Relaxed structures: Sr2ZrPbO6

In Sr2ZrPbO6, every Zr atom was replaced by Ru, Sn or Hf. Each began in the structure of Sr2ZrPbO6, and the atoms and the lattice relaxed within its symmetry.

Sr2HfPbO6 (P4/mmm), unstable to distortion according to a learned potential, relaxed in PBEsol (VASP):
{"group": "P4/mmm", "cell": {"a": 4.162, "c": 8.299}, "sites": [["Hf", "1a", 0, 0, 0], ["O", "2e", 0, 0.5, 0.5], ["O", "2f", 0, 0.5, 0], ["O", "2g", 0, 0, 0.2434], ["Pb", "1b", 0, 0, 0.5], ["Sr", "2h", 0.5, 0.5, 0.246]]}
